In2AlGaB2N6 (P1)

This crystal was derived from InGaBP3 (Cm; itself made from GaP by substitution) by replacing 50% of the Ga by Al in an ordered pattern, then replacing P by N.

The geometry is from r2SCAN (our DFT code, 500 eV cutoff). Single-point runs followed with the hybrid HSE06 (VASP). Values from PBEsol (our DFT code) and the machine-learned potential PET-OMat-S follow a separate relaxation.

Computing times, on virtual CPUs of a shared AMD EPYC server
Method | k-points | One run
r2SCAN (our DFT code) | 6×6×5 | 2.3 min on 1 CPU
PBEsol (our DFT code) | 6×6×5 | 93 s on 1 CPU
SCAN+rVV10 (VASP) | 6×6×5 | not given
M06-SX (VASP) | 3×3×3 | not given
HSE06 (VASP) | 3×3×3 | not given
PET-OMat-S | n/a | under 1 s on 1 CPU
One run is the wall time to compute the 12-atom cell from scratch, at fixed geometry with those k-points, plus any analysis of its bands, orbitals and charges, which differs between methods.

The crystal is triclinic (P1). Its primitive cell in POSCAR format:
In2AlGaB2N6
1.0
-3.0316 -1.6167 -3.9536
-5.2169 1.9176 0.2549
1.8518 2.9948 -3.9639
B N Al Ga In
2 6 1 1 2
Direct
0.082 0.2483 0.5336
0.5795 0.754 0.036
0.3926 0.6673 0.8887
0.9075 0.1569 0.3739
0.7098 0.9247 0.926
0.204 0.4232 0.4232
0.0857 0.2043 0.7881
0.5898 0.7156 0.2906
0.0161 0.9926 0.9948
0.5164 0.4936 0.4953
0.3303 0.3337 0.9985
0.8361 0.8358 0.5013

Al has 4 N at 1.83 to 1.96 Å; In has 4 N at 2.08 to 2.25 Å; Ga has 4 N at 1.88 to 2.03 Å.

Property | r2SCAN | HSE06 | PBEsol | PET-OMat-S
Band gap (eV) | 1.94 | 2.77 | 1.59 | n/a
Formation energy (eV/atom) | −0.644 | n/a | −0.570 | −0.536
Volume per atom (Å³) | 11.15 | n/a | 11.10 | 11.47
Mean static permittivity | n/a | n/a | 11.9 | n/a
Bulk modulus (GPa) | n/a | n/a | 164 | 151
Harmonic-mean electron mass (m_e) | 0.346 | n/a | 0.343 | n/a

In r2SCAN the gap is indirect; the valence edge is mainly N p.

At 0 K, r2SCAN finds no imaginary vibration at the zone centre.